Hexagonal Si3As3N from first principles

Si3As3N was built from Si3N4 (P63/m) by replacing 75% of the N by As in an ordered pattern.

How was it computed?
We optimised the atoms and lattice with plane-wave r2SCAN in our DFT code, keeping the symmetry. We then ran the hybrid HSE06@PBE (GPAW) on the result. For comparison we relaxed it with PBEsol (our DFT code) and the machine-learned potential PET-MAD-S 1.6.

Computing times, on virtual CPUs of a shared Intel Xeon (Granite Rapids) server
Method | k-points | One run
r2SCAN (our DFT code) | 3×3×6 | 56 s on 2 CPUs
r2SCAN (VASP) | 3×3×6 | not given
PBEsol (our DFT code) | 3×3×6 | 44 s on 1 CPU
revTPSS (VASP) | 3×3×6 | not given
HSE06@PBE (GPAW) | 2×2×4 | not given
PET-MAD-S 1.6 | n/a | under 1 s on 1 CPU
One run is the wall time to compute the 14-atom cell from scratch, at fixed geometry with those k-points, plus any analysis of its bands, orbitals and charges, which differs between methods.

The HSE06@PBE k-mesh misses a band edge, which was reached by a step of 0.08 eV along the r2SCAN bands. In r2SCAN, the valence edge lies off the points of symmetry and was only roughly located, which at times puts the hole mass 10% or more off.

Where are the atoms?
{"space_group": "P63/m (No. 176)", "abc_angstrom": [9.255, 9.255, 3.83], "angles": [90, 90, 120], "sites": [["N", "2d", 0.6667, 0.3333, 0.25], ["As", "6h", 0.039, 0.3113, 0.25], ["Si", "6h", 0.4513, 0.2558, 0.25]]}

Si has 3 As at 2.36 to 2.38 and 1 N at 1.75 Å.

What does the calculation predict?
Property | Method and value
Band gap (eV) | r2SCAN gives 0.52, HSE06@PBE gives 0.83, PBEsol gives 0.27
Formation energy (eV/atom) | r2SCAN gives −0.074, PBEsol gives −0.044, PET-MAD-S 1.6 gives −0.061
Volume per atom (Å³) | r2SCAN gives 20.29, PBEsol gives 20.13, PET-MAD-S 1.6 gives 20.51
Bulk modulus (GPa) | PBEsol gives 72, PET-MAD-S 1.6 gives 78
Harmonic-mean electron mass (m_e) | r2SCAN gives 0.301
Harmonic-mean hole mass (m_e) | r2SCAN gives 0.35

In r2SCAN the gap is indirect; the valence edge is mainly As p.

What is known of its stability?
At 0 K, PBEsol finds no imaginary vibration at the zone centre.